Relaxed structures: InGa5TeSe5

In InGa5TeSe5, a fraction x of the Se atoms was replaced by S. Every composition used one cell of 12 atoms with 5 of these sites, and the atoms and the lattice relaxed.

InGa5TeSe5 (Cm), relaxed in rev-vdW-DF2 (VASP):
{"group": "Cm", "cell": {"a": 16.56, "b": 3.893, "c": 12.153, "beta": 124.72}, "sites": [["Ga", "2a", 0.0672, 0, 0.984], ["Ga", "2a", 0.1014, 0.5, 0.3519], ["Ga", "2a", 0.2355, 0.5, 0.3196], ["Ga", "2a", 0.4066, 0, 0.6442], ["Ga", "2a", 0.4375, 0.5, 0.0238], ["In", "2a", 0.2626, 0, 0.6744], ["Se", "2a", 0.0756, 0.5, 0.8582], ["Se", "2a", 0.1308, 0.5, 0.5742], ["Se", "2a", 0.2406, 0, 0.1919], ["Se", "2a", 0.4125, 0.5, 0.5183], ["Se", "2a", 0.4869, 0.5, 0.2578], ["Te", "2a", 0.3068, 0, 0.9358]]}

InGa5TeSe3S2 (Cm), relaxed in rev-vdW-DF2 (VASP):
{"group": "Cm", "cell": {"a": 16.511, "b": 3.833, "c": 12.18, "beta": 126.24}, "sites": [["Ga", "2a", 0.0663, 0, 0.9832], ["Ga", "2a", 0.0995, 0.5, 0.3443], ["Ga", "2a", 0.2381, 0.5, 0.3213], ["Ga", "2a", 0.4099, 0, 0.6537], ["Ga", "2a", 0.4363, 0.5, 0.0227], ["In", "2a", 0.2607, 0, 0.673], ["S", "2a", 0.0709, 0.5, 0.8659], ["S", "2a", 0.4932, 0.5, 0.2501], ["Se", "2a", 0.1244, 0.5, 0.5632], ["Se", "2a", 0.2447, 0, 0.194], ["Se", "2a", 0.418, 0.5, 0.5292], ["Te", "2a", 0.3019, 0, 0.9333]]}

InGa5TeSe2S3 (Cm), relaxed in rev-vdW-DF2 (VASP):
{"group": "Cm", "cell": {"a": 16.374, "b": 3.802, "c": 12.149, "beta": 126.58}, "sites": [["Ga", "2a", 0.0695, 0, 0.9839], ["Ga", "2a", 0.1001, 0.5, 0.345], ["Ga", "2a", 0.2425, 0.5, 0.3275], ["Ga", "2a", 0.4081, 0, 0.6498], ["Ga", "2a", 0.4375, 0.5, 0.0212], ["In", "2a", 0.2579, 0, 0.6698], ["S", "2a", 0.0722, 0.5, 0.8636], ["S", "2a", 0.4129, 0.5, 0.5338], ["S", "2a", 0.4924, 0.5, 0.2479], ["Se", "2a", 0.1193, 0.5, 0.5604], ["Se", "2a", 0.2504, 0, 0.1998], ["Te", "2a", 0.3012, 0, 0.9312]]}

InGa5TeSeS4 (Cm), relaxed in rev-vdW-DF2 (VASP):
{"group": "Cm", "cell": {"a": 16.357, "b": 3.775, "c": 11.898, "beta": 125.82}, "sites": [["Ga", "2a", 0.0667, 0, 0.9852], ["Ga", "2a", 0.1009, 0.5, 0.3496], ["Ga", "2a", 0.2358, 0.5, 0.3152], ["Ga", "2a", 0.4102, 0, 0.6484], ["Ga", "2a", 0.4361, 0.5, 0.0265], ["In", "2a", 0.2617, 0, 0.6731], ["S", "2a", 0.0718, 0.5, 0.8645], ["S", "2a", 0.1345, 0.5, 0.5674], ["S", "2a", 0.235, 0, 0.1902], ["S", "2a", 0.4929, 0.5, 0.2584], ["Se", "2a", 0.4185, 0.5, 0.5194], ["Te", "2a", 0.2999, 0, 0.9361]]}

InGa5TeS5 (Cm), relaxed in rev-vdW-DF2 (VASP):
{"group": "Cm", "cell": {"a": 16.243, "b": 3.743, "c": 11.816, "beta": 125.85}, "sites": [["Ga", "2a", 0.0692, 0, 0.9849], ["Ga", "2a", 0.1013, 0.5, 0.351], ["Ga", "2a", 0.2388, 0.5, 0.3198], ["Ga", "2a", 0.4083, 0, 0.6431], ["Ga", "2a", 0.438, 0.5, 0.0266], ["In", "2a", 0.2603, 0, 0.6713], ["S", "2a", 0.0723, 0.5, 0.8602], ["S", "2a", 0.1317, 0.5, 0.5679], ["S", "2a", 0.2392, 0, 0.1936], ["S", "2a", 0.4119, 0.5, 0.5211], ["S", "2a", 0.4923, 0.5, 0.2581], ["Te", "2a", 0.3006, 0, 0.9363]]}
